Relaxed structures: AgInHfS4

In AgInHfS4, one In atom in 4 was replaced by Ge, Cd or Pb. All runs used one cell of 28 atoms, in which the atoms and the lattice relaxed.

AgInHfS4 (Imma), relaxed in vdW-DF2 (VASP):
{"group": "Imma", "cell": {"a": 7.675, "b": 7.85, "c": 11.49}, "sites": [["Ag", "4e", 0, 0.25, 0.6233], ["Hf", "4c", 0.25, 0.25, 0.25], ["In", "4a", 0, 0, 0], ["S", "8h", 0, 0.026, 0.2481], ["S", "8i", 0.2353, 0.25, 0.0205]]}

AgInHfS4 (Imma), relaxed in r2SCAN+SOC (our DFT code):
{"group": "Imma", "cell": {"a": 7.492, "b": 7.606, "c": 11.039}, "sites": [["Ag", "4e", 0, 0.25, 0.6218], ["Hf", "4c", 0.25, 0.25, 0.25], ["In", "4a", 0, 0, 0], ["S", "8h", 0, 0.0215, 0.2473], ["S", "8i", 0.2345, 0.25, 0.0168]]}

AgInHfS4 (Imma), relaxed in HSE06 (our DFT code):
{"group": "Imma", "cell": {"a": 7.508, "b": 7.62, "c": 11.071}, "sites": [["Ag", "4e", 0, 0.25, 0.6207], ["Hf", "4c", 0.25, 0.25, 0.25], ["In", "4a", 0, 0, 0], ["S", "8h", 0, 0.0222, 0.2469], ["S", "8i", 0.2323, 0.25, 0.0172]]}

AgInHfS4 (Imma), relaxed in rev-vdW-DF2 (CP2K):
{"group": "Imma", "cell": {"a": 7.466, "b": 7.632, "c": 11.103}, "sites": [["Ag", "4e", 0, 0.25, 0.6234], ["Hf", "4c", 0.25, 0.25, 0.25], ["In", "4a", 0, 0, 0], ["S", "8h", 0, 0.0232, 0.2483], ["S", "8i", 0.2368, 0.25, 0.0185]]}

Ge substituting for In in AgInHfS4 (Imma), 1 in 4, relaxed in r2SCAN (our DFT code):
{"group": "P2/m", "cell": {"a": 7.584, "b": 7.486, "c": 10.955, "beta": 90.18}, "sites": [["Ag", "2m", 0.2543, 0, 0.3748], ["Ag", "2n", 0.2481, 0.5, 0.1184], ["Ge", "1d", 0.5, 0, 0], ["Hf", "4o", 0.2521, 0.2501, 0.752], ["In", "1a", 0, 0, 0], ["In", "1f", 0, 0.5, 0.5], ["In", "1h", 0.5, 0.5, 0.5], ["S", "2m", 0.023, 0, 0.753], ["S", "2m", 0.483, 0, 0.7647], ["S", "2n", 0.0219, 0.5, 0.7488], ["S", "2n", 0.4803, 0.5, 0.7479], ["S", "4o", 0.2514, 0.2635, 0.5172], ["S", "4o", 0.2569, 0.23, 0.9857]]}

Ge substituting for In in AgInHfS4 (Imma), 1 in 4, relaxed in PBEsol (our DFT code):
{"group": "P2/m", "cell": {"a": 7.526, "b": 7.388, "c": 10.856, "beta": 90.07}, "sites": [["Ag", "2m", 0.2547, 0, 0.3732], ["Ag", "2n", 0.2501, 0.5, 0.1193], ["Ge", "1d", 0.5, 0, 0], ["Hf", "4o", 0.2514, 0.2502, 0.7518], ["In", "1a", 0, 0, 0], ["In", "1f", 0, 0.5, 0.5], ["In", "1h", 0.5, 0.5, 0.5], ["S", "2m", 0.021, 0, 0.7514], ["S", "2m", 0.4846, 0, 0.7648], ["S", "2n", 0.0196, 0.5, 0.7507], ["S", "2n", 0.4813, 0.5, 0.7488], ["S", "4o", 0.2515, 0.2605, 0.5164], ["S", "4o", 0.2579, 0.2318, 0.9863]]}

Ge substituting for In in AgInHfS4 (Imma), 1 in 4, relaxed in vdW-DF2 (VASP):
{"group": "P2/m", "cell": {"a": 7.85, "b": 7.675, "c": 11.406, "beta": 90.2}, "sites": [["Ag", "2m", 0.2517, 0, 0.3752], ["Ag", "2n", 0.2467, 0.5, 0.122], ["Ge", "1d", 0.5, 0, 0], ["Hf", "4o", 0.2523, 0.2497, 0.7521], ["In", "1a", 0, 0, 0], ["In", "1f", 0, 0.5, 0.5], ["In", "1h", 0.5, 0.5, 0.5], ["S", "2m", 0.0281, 0, 0.7518], ["S", "2m", 0.4773, 0, 0.7593], ["S", "2n", 0.0268, 0.5, 0.7476], ["S", "2n", 0.4751, 0.5, 0.7494], ["S", "4o", 0.2515, 0.2638, 0.5209], ["S", "4o", 0.2521, 0.2341, 0.9813]]}

Ge substituting for In in AgInHfS4 (Imma), 1 in 4, relaxed in r2SCAN+SOC (our DFT code):
{"group": "P2/m", "cell": {"a": 7.582, "b": 7.483, "c": 10.952, "beta": 90.18}, "sites": [["Ag", "2m", 0.2545, 0, 0.3749], ["Ag", "2n", 0.2483, 0.5, 0.1185], ["Ge", "1d", 0.5, 0, 0], ["Hf", "4o", 0.252, 0.2501, 0.752], ["In", "1a", 0, 0, 0], ["In", "1f", 0, 0.5, 0.5], ["In", "1h", 0.5, 0.5, 0.5], ["S", "2m", 0.023, 0, 0.753], ["S", "2m", 0.4829, 0, 0.7647], ["S", "2n", 0.0219, 0.5, 0.7488], ["S", "2n", 0.4802, 0.5, 0.7478], ["S", "4o", 0.2514, 0.2635, 0.5172], ["S", "4o", 0.2569, 0.2301, 0.9857]]}

Ge substituting for In in AgInHfS4 (Imma), 1 in 4, relaxed in rev-vdW-DF2 (CP2K):
{"group": "P2/m", "cell": {"a": 7.614, "b": 7.458, "c": 11.03, "beta": 90.11}, "sites": [["Ag", "2m", 0.2523, 0, 0.3743], ["Ag", "2n", 0.248, 0.5, 0.121], ["Ge", "1d", 0.5, 0, 0], ["Hf", "4o", 0.2527, 0.2501, 0.7521], ["In", "1a", 0, 0, 0], ["In", "1f", 0, 0.5, 0.5], ["In", "1h", 0.5, 0.5, 0.5], ["S", "2m", 0.0253, 0, 0.7518], ["S", "2m", 0.4818, 0, 0.7624], ["S", "2n", 0.0239, 0.5, 0.7491], ["S", "2n", 0.4789, 0.5, 0.7486], ["S", "4o", 0.2515, 0.2613, 0.5193], ["S", "4o", 0.2552, 0.2336, 0.9834]]}

Cd substituting for In in AgInHfS4 (Imma), 1 in 4, relaxed in r2SCAN (our DFT code):
{"group": "P2/m", "cell": {"a": 7.657, "b": 7.425, "c": 11.096, "beta": 90.32}, "sites": [["Ag", "2m", 0.2464, 0, 0.6197], ["Ag", "2n", 0.2444, 0.5, 0.8795], ["Cd", "1d", 0.5, 0, 0], ["Hf", "4o", 0.2523, 0.2481, 0.2483], ["In", "1a", 0, 0, 0], ["In", "1f", 0, 0.5, 0.5], ["In", "1h", 0.5, 0.5, 0.5], ["S", "2m", 0.0204, 0, 0.2474], ["S", "2m", 0.4754, 0, 0.2566], ["S", "2n", 0.0211, 0.5, 0.2569], ["S", "2n", 0.4803, 0.5, 0.2525], ["S", "4o", 0.2462, 0.237, 0.0185], ["S", "4o", 0.2498, 0.2658, 0.4825]]}

Cd substituting for In in AgInHfS4 (Imma), 1 in 4, relaxed in PBEsol (our DFT code):
{"group": "P2/m", "cell": {"a": 7.581, "b": 7.337, "c": 10.988, "beta": 90.17}, "sites": [["Ag", "2m", 0.2458, 0, 0.6201], ["Ag", "2n", 0.243, 0.5, 0.8778], ["Cd", "1d", 0.5, 0, 0], ["Hf", "4o", 0.2536, 0.2481, 0.2474], ["In", "1a", 0, 0, 0], ["In", "1f", 0, 0.5, 0.5], ["In", "1h", 0.5, 0.5, 0.5], ["S", "2m", 0.0197, 0, 0.249], ["S", "2m", 0.4789, 0, 0.258], ["S", "2n", 0.0205, 0.5, 0.2553], ["S", "2n", 0.4832, 0.5, 0.2505], ["S", "4o", 0.2476, 0.2386, 0.0168], ["S", "4o", 0.2498, 0.2632, 0.4825]]}

Cd substituting for In in AgInHfS4 (Imma), 1 in 4, relaxed in vdW-DF2 (VASP):
{"group": "P2/m", "cell": {"a": 7.902, "b": 7.606, "c": 11.539, "beta": 90.36}, "sites": [["Ag", "2m", 0.2465, 0, 0.6209], ["Ag", "2n", 0.2449, 0.5, 0.8781], ["Cd", "1d", 0.5, 0, 0], ["Hf", "4o", 0.2518, 0.2481, 0.2483], ["In", "1a", 0, 0, 0], ["In", "1f", 0, 0.5, 0.5], ["In", "1h", 0.5, 0.5, 0.5], ["S", "2m", 0.0244, 0, 0.248], ["S", "2m", 0.4704, 0, 0.2571], ["S", "2n", 0.0245, 0.5, 0.2571], ["S", "2n", 0.4749, 0.5, 0.2515], ["S", "4o", 0.246, 0.2377, 0.0227], ["S", "4o", 0.2501, 0.265, 0.4791]]}

Cd substituting for In in AgInHfS4 (Imma), 1 in 4, relaxed in r2SCAN+SOC (our DFT code):
{"group": "P2/m", "cell": {"a": 7.653, "b": 7.424, "c": 11.089, "beta": 90.34}, "sites": [["Ag", "2m", 0.2462, 0, 0.6198], ["Ag", "2n", 0.2444, 0.5, 0.8795], ["Cd", "1d", 0.5, 0, 0], ["Hf", "4o", 0.2523, 0.2481, 0.2483], ["In", "1a", 0, 0, 0], ["In", "1f", 0, 0.5, 0.5], ["In", "1h", 0.5, 0.5, 0.5], ["S", "2m", 0.0205, 0, 0.2474], ["S", "2m", 0.4754, 0, 0.2568], ["S", "2n", 0.0211, 0.5, 0.2568], ["S", "2n", 0.4803, 0.5, 0.2524], ["S", "4o", 0.2462, 0.237, 0.0186], ["S", "4o", 0.2499, 0.2658, 0.4825]]}

Cd substituting for In in AgInHfS4 (Imma), 1 in 4, relaxed in HSE06 (our DFT code):
{"group": "P2/m", "cell": {"a": 7.677, "b": 7.422, "c": 11.145, "beta": 90.38}, "sites": [["Ag", "2m", 0.2473, 0, 0.6195], ["Ag", "2n", 0.2461, 0.5, 0.8809], ["Cd", "1d", 0.5, 0, 0], ["Hf", "4o", 0.2511, 0.2482, 0.2494], ["In", "1a", 0, 0, 0], ["In", "1f", 0, 0.5, 0.5], ["In", "1h", 0.5, 0.5, 0.5], ["S", "2m", 0.0203, 0, 0.2466], ["S", "2m", 0.4734, 0, 0.2567], ["S", "2n", 0.0208, 0.5, 0.2575], ["S", "2n", 0.4789, 0.5, 0.2532], ["S", "4o", 0.2456, 0.2351, 0.0195], ["S", "4o", 0.2497, 0.2678, 0.4821]]}

Cd substituting for In in AgInHfS4 (Imma), 1 in 4, relaxed in rev-vdW-DF2 (CP2K):
{"group": "P2/m", "cell": {"a": 7.696, "b": 7.39, "c": 11.145, "beta": 90.34}, "sites": [["Ag", "2m", 0.2457, 0, 0.6217], ["Ag", "2n", 0.2449, 0.5, 0.8759], ["Cd", "1d", 0.5, 0, 0], ["Hf", "4o", 0.2526, 0.2481, 0.2478], ["In", "1a", 0, 0, 0], ["In", "1f", 0, 0.5, 0.5], ["In", "1h", 0.5, 0.5, 0.5], ["S", "2m", 0.0227, 0, 0.2483], ["S", "2m", 0.4737, 0, 0.2585], ["S", "2n", 0.0232, 0.5, 0.2566], ["S", "2n", 0.4784, 0.5, 0.2512], ["S", "4o", 0.2461, 0.2397, 0.02], ["S", "4o", 0.2499, 0.2635, 0.4807]]}

Pb substituting for In in AgInHfS4 (Imma), 1 in 4, relaxed in r2SCAN (our DFT code):
{"group": "P2/m", "cell": {"a": 7.687, "b": 7.496, "c": 11.103, "beta": 91.28}, "sites": [["Ag", "2m", 0.2484, 0, 0.6222], ["Ag", "2n", 0.2607, 0.5, 0.8731], ["Hf", "4o", 0.2432, 0.2495, 0.2532], ["In", "1a", 0, 0, 0], ["In", "1f", 0, 0.5, 0.5], ["In", "1h", 0.5, 0.5, 0.5], ["Pb", "1d", 0.5, 0, 0], ["S", "2m", 0.0161, 0, 0.2464], ["S", "2m", 0.4674, 0, 0.2574], ["S", "2n", 0.015, 0.5, 0.2584], ["S", "2n", 0.4717, 0.5, 0.2537], ["S", "4o", 0.234, 0.2466, 0.0218], ["S", "4o", 0.2498, 0.2665, 0.4846]]}

Pb substituting for In in AgInHfS4 (Imma), 1 in 4, relaxed in PBEsol (our DFT code):
{"group": "P2/m", "cell": {"a": 7.618, "b": 7.402, "c": 11.0, "beta": 91.2}, "sites": [["Ag", "2m", 0.2485, 0, 0.6227], ["Ag", "2n", 0.2588, 0.5, 0.8724], ["Hf", "4o", 0.2441, 0.2494, 0.2526], ["In", "1a", 0, 0, 0], ["In", "1f", 0, 0.5, 0.5], ["In", "1h", 0.5, 0.5, 0.5], ["Pb", "1d", 0.5, 0, 0], ["S", "2m", 0.0149, 0, 0.248], ["S", "2m", 0.4704, 0, 0.2581], ["S", "2n", 0.0137, 0.5, 0.2575], ["S", "2n", 0.474, 0.5, 0.2516], ["S", "4o", 0.234, 0.2496, 0.021], ["S", "4o", 0.25, 0.2639, 0.485]]}

Pb substituting for In in AgInHfS4 (Imma), 1 in 4, relaxed in vdW-DF2 (VASP):
{"group": "P2/m", "cell": {"a": 8.014, "b": 7.642, "c": 11.536, "beta": 91.66}, "sites": [["Ag", "2m", 0.2501, 0, 0.6207], ["Ag", "2n", 0.2624, 0.5, 0.8688], ["Hf", "4o", 0.241, 0.2483, 0.2499], ["In", "1a", 0, 0, 0], ["In", "1f", 0, 0.5, 0.5], ["In", "1h", 0.5, 0.5, 0.5], ["Pb", "1d", 0.5, 0, 0], ["S", "2m", 0.0186, 0, 0.2496], ["S", "2m", 0.4587, 0, 0.26], ["S", "2n", 0.0168, 0.5, 0.2627], ["S", "2n", 0.4643, 0.5, 0.2529], ["S", "4o", 0.2266, 0.2518, 0.0281], ["S", "4o", 0.2507, 0.2667, 0.4815]]}

Pb substituting for In in AgInHfS4 (Imma), 1 in 4, relaxed in r2SCAN+SOC (our DFT code):
{"group": "P2/m", "cell": {"a": 7.682, "b": 7.492, "c": 11.099, "beta": 91.26}, "sites": [["Ag", "2m", 0.2484, 0, 0.6222], ["Ag", "2n", 0.2606, 0.5, 0.8732], ["Hf", "4o", 0.2434, 0.2495, 0.2532], ["In", "1a", 0, 0, 0], ["In", "1f", 0, 0.5, 0.5], ["In", "1h", 0.5, 0.5, 0.5], ["Pb", "1d", 0.5, 0, 0], ["S", "2m", 0.0162, 0, 0.2465], ["S", "2m", 0.4677, 0, 0.2571], ["S", "2n", 0.0152, 0.5, 0.2582], ["S", "2n", 0.4718, 0.5, 0.2537], ["S", "4o", 0.2344, 0.2463, 0.0217], ["S", "4o", 0.2499, 0.2664, 0.4845]]}

Pb substituting for In in AgInHfS4 (Imma), 1 in 4, relaxed in HSE06 (our DFT code):
{"group": "P2/m", "cell": {"a": 7.703, "b": 7.508, "c": 11.127, "beta": 91.21}, "sites": [["Ag", "2m", 0.249, 0, 0.6207], ["Ag", "2n", 0.2598, 0.5, 0.8739], ["Hf", "4o", 0.2432, 0.2494, 0.2531], ["In", "1a", 0, 0, 0], ["In", "1f", 0, 0.5, 0.5], ["In", "1h", 0.5, 0.5, 0.5], ["Pb", "1d", 0.5, 0, 0], ["S", "2m", 0.0169, 0, 0.2464], ["S", "2m", 0.4666, 0, 0.2563], ["S", "2n", 0.0163, 0.5, 0.2586], ["S", "2n", 0.4707, 0.5, 0.2538], ["S", "4o", 0.234, 0.2434, 0.0221], ["S", "4o", 0.2499, 0.2689, 0.4843]]}

Pb substituting for In in AgInHfS4 (Imma), 1 in 4, relaxed in rev-vdW-DF2 (CP2K):
{"group": "P2/m", "cell": {"a": 7.763, "b": 7.424, "c": 11.179, "beta": 91.88}, "sites": [["Ag", "2m", 0.2483, 0, 0.6226], ["Ag", "2n", 0.263, 0.5, 0.8693], ["Hf", "4o", 0.2414, 0.2486, 0.251], ["In", "1a", 0, 0, 0], ["In", "1f", 0, 0.5, 0.5], ["In", "1h", 0.5, 0.5, 0.5], ["Pb", "1d", 0.5, 0, 0], ["S", "2m", 0.0151, 0, 0.2479], ["S", "2m", 0.4625, 0, 0.2613], ["S", "2n", 0.0142, 0.5, 0.2609], ["S", "2n", 0.4684, 0.5, 0.2534], ["S", "4o", 0.2278, 0.2547, 0.0263], ["S", "4o", 0.2499, 0.2645, 0.4827]]}
